Relaxed structures: Hf3ZrO8

One point defect at a time was put into Hf3ZrO8: O vacancy (site 3 of 6); Hf vacancy (site 2 of 2); Hf interstitial. The perfect cell has 24 atoms. Its lattice was held, and the atoms relaxed.

Hf3ZrO8 (Amm2), relaxed in PBEsol (Quantum ESPRESSO):
{"group": "Amm2", "cell": {"a": 3.57, "b": 7.139, "c": 10.305}, "sites": [["Hf", "2b", 0.5, 0, 0.9995], ["Hf", "4d", 0, 0.2499, 0.25], ["O", "2a", 0, 0, 0.1485], ["O", "2a", 0, 0, 0.3976], ["O", "2a", 0, 0, 0.6491], ["O", "2a", 0, 0, 0.8987], ["O", "4e", 0.5, 0.2482, 0.8512], ["O", "4e", 0.5, 0.2492, 0.1018], ["Zr", "2b", 0.5, 0, 0.5005]]}

A neutral O vacancy (site 3 of 6) in Hf3ZrO8 (Amm2), 24-atom cell, relaxed in PBEsol (Quantum ESPRESSO):
23
Lattice="0 7.1388 0 7.1401 0 0 -3.5701 3.5694 -5.1526" pbc="T T T"
Hf 1.785 3.578 -5.139
Zr 1.785 7.034 -5.101
O -1.785 5.329 -4.097
O -1.785 8.938 -4.108
O 1.785 8.901 -4.101
O 0.098 3.588 -3.622
O 3.472 3.588 -3.622
O 0.05 7.109 -3.618
O 3.52 7.109 -3.618
Hf -0.024 5.347 -2.56
Hf 3.594 5.347 -2.56
Hf 0.021 8.917 -2.586
Hf 3.549 8.917 -2.586
O 1.785 5.357 -1.597
O 1.785 1.809 -1.523
O 5.355 1.773 -1.517
O 5.355 5.459 -1.54
O -0.009 3.575 -1.05
O 3.579 3.575 -1.05
O 0.024 7.171 -1.042
O 3.546 7.171 -1.042
Zr 1.785 3.55 -0.023
Hf 1.785 7.15 -0.026

A neutral Hf interstitial in Hf3ZrO8 (Amm2), 24-atom cell, relaxed in PBEsol (Quantum ESPRESSO):
25
Lattice="0 7.1388 0 7.1401 0 0 -3.5701 3.5694 -5.1526" pbc="T T T"
Hf 1.785 3.569 -5.152
Zr 1.785 7.139 -5.044
O -1.785 5.323 -3.899
O 1.785 5.342 -3.895
O 1.785 8.936 -3.895
O -1.785 8.955 -3.899
O 0.018 3.569 -3.827
O 3.552 3.569 -3.827
O -0.031 7.139 -3.828
O 3.601 7.139 -3.828
Hf 5.355 3.569 -2.563
Hf 0.105 5.458 -2.577
Hf 3.465 5.458 -2.577
Hf 0.105 8.82 -2.577
Hf 3.465 8.82 -2.577
O 1.785 1.79 -1.311
O 5.355 1.754 -1.336
O -0.015 3.569 -1.268
O 3.585 3.569 -1.268
O 1.785 5.348 -1.311
O 5.355 5.385 -1.336
O 0.008 7.139 -1.243
O 3.562 7.139 -1.243
Hf 1.785 7.139 -0.112
Zr 1.785 3.569 -0.001
